Relaxed structures: Li4TaCo3O8

A uniaxial stress strained Li4TaCo3O8 along [0001]. Positive strain is tensile. Indices refer to the conventional cell of the ordered crystal (R-3m). On the cubic axes of the simpler crystal in which Li and Co aren't told apart, [0001] is of the type <111>. The atoms and the rest of the lattice relaxed, so that the only stress is the imposed one.

Li4TaCo3O8 (R-3m), -1.5% uniaxial strain along [0001], spin-polarized, relaxed in PBEsol (VASP):
{"group": "R-3m", "cell": {"a": 5.841, "c": 14.454}, "sites": [["Co", "9e", 0, 0.5, 0], ["Li", "3b", 0, 0, 0.5], ["Li", "9d", 0, 0.5, 0.5], ["O", "6c", 0, 0, 0.2592], ["O", "18h", 0.0131, 0.5065, 0.7483], ["Ta", "3a", 0, 0, 0]]}

Li4TaCo3O8 (R-3m), -3% uniaxial strain along [0001], spin-polarized, relaxed in PBEsol (VASP):
{"group": "R-3m", "cell": {"a": 5.859, "c": 14.234}, "sites": [["Co", "9e", 0, 0.5, 0], ["Li", "3b", 0, 0, 0.5], ["Li", "9d", 0, 0.5, 0.5], ["O", "6c", 0, 0, 0.259], ["O", "18h", 0.0133, 0.5066, 0.7489], ["Ta", "3a", 0, 0, 0]]}

Li4TaCo3O8 (R-3m), -4.5% uniaxial strain along [0001], spin-polarized, relaxed in PBEsol (VASP):
{"group": "R-3m", "cell": {"a": 5.88, "c": 14.014}, "sites": [["Co", "9e", 0, 0.5, 0], ["Li", "3b", 0, 0, 0.5], ["Li", "9d", 0, 0.5, 0.5], ["O", "6c", 0, 0, 0.2588], ["O", "18h", 0.0135, 0.5068, 0.7494], ["Ta", "3a", 0, 0, 0]]}

Li4TaCo3O8 (R-3m), -4.5% uniaxial strain along [0001], other dimensions held, spin-polarized, relaxed in PBEsol (VASP):
{"group": "R-3m", "cell": {"a": 5.823, "c": 14.014}, "sites": [["Co", "9e", 0, 0.5, 0], ["Li", "3b", 0, 0, 0.5], ["Li", "9d", 0, 0.5, 0.5], ["O", "6c", 0, 0, 0.2576], ["O", "18h", 0.012, 0.506, 0.7499], ["Ta", "3a", 0, 0, 0]]}
